Relaxed structures: MgZnO2

One point defect at a time was put into MgZnO2: O vacancy (site 2 of 6); O vacancy (site 5 of 6); F interstitial. The perfect cell has 36 atoms. Its lattice was held, and the atoms relaxed.

A neutral O vacancy (site 2 of 6) in MgZnO2 (P3m1), 36-atom cell, relaxed in PBEsol (VASP):
{"group": "P31m", "cell": {"a": 5.655, "c": 15.417}, "sites": [["Mg", "1a", 0, 0, 0.0051], ["Mg", "1a", 0, 0, 0.3346], ["Mg", "2b", "1/3", "2/3", 0.0021], ["Mg", "2b", "1/3", "2/3", 0.3357], ["Mg", "3c", 0, 0.6659, 0.8348], ["O", "1a", 0, 0, 0.2055], ["O", "1a", 0, 0, 0.5393], ["O", "2b", "1/3", "2/3", 0.2066], ["O", "2b", "1/3", "2/3", 0.5373], ["O", "2b", "1/3", "2/3", 0.8734], ["O", "3c", 0, 0.6649, 0.7062], ["O", "3c", 0, 0.6661, 0.038], ["O", "3c", 0, 0.6674, 0.3708], ["Zn", "1a", 0, 0, 0.6687], ["Zn", "2b", "1/3", "2/3", 0.6661], ["Zn", "3c", 0, 0.6656, 0.1669], ["Zn", "3c", 0, 0.668, 0.4996]]}

A neutral O vacancy (site 5 of 6) in MgZnO2 (P3m1), 36-atom cell, relaxed in PBEsol (VASP):
{"group": "P31m", "cell": {"a": 5.655, "c": 15.417}, "sites": [["Mg", "1a", 0, 0, 0.8352], ["Mg", "2b", "1/3", "2/3", 0.8393], ["Mg", "3c", 0, 0.3299, 0.3323], ["Mg", "3c", 0, 0.3328, 0.0062], ["O", "1a", 0, 0, 0.3719], ["O", "1a", 0, 0, 0.7069], ["O", "2b", "1/3", "2/3", 0.0378], ["O", "2b", "1/3", "2/3", 0.3687], ["O", "2b", "1/3", "2/3", 0.71], ["O", "3c", 0, 0.3261, 0.2031], ["O", "3c", 0, 0.3294, 0.8776], ["O", "3c", 0, 0.3349, 0.5387], ["Zn", "1a", 0, 0, 0.1462], ["Zn", "1a", 0, 0, 0.5001], ["Zn", "2b", "1/3", "2/3", 0.1679], ["Zn", "2b", "1/3", "2/3", 0.4976], ["Zn", "3c", 0, 0.3353, 0.6677]]}

A neutral F interstitial in MgZnO2 (P3m1), 36-atom cell, relaxed in PBEsol (VASP):
{"group": "P31m", "cell": {"a": 5.655, "c": 15.417}, "sites": [["F", "1a", 0, 0, 0.7832], ["Mg", "3c", 0, 0.3171, 0.8365], ["Mg", "3c", 0, 0.6619, 0.0051], ["Mg", "3c", 0, 0.667, 0.3381], ["O", "3c", 0, 0.3295, 0.0434], ["O", "3c", 0, 0.3339, 0.3727], ["O", "3c", 0, 0.355, 0.6984], ["O", "3c", 0, 0.6438, 0.8793], ["O", "3c", 0, 0.6659, 0.2099], ["O", "3c", 0, 0.6706, 0.5366], ["Zn", "3c", 0, 0.3323, 0.1694], ["Zn", "3c", 0, 0.3369, 0.5007], ["Zn", "3c", 0, 0.6826, 0.6669]]}
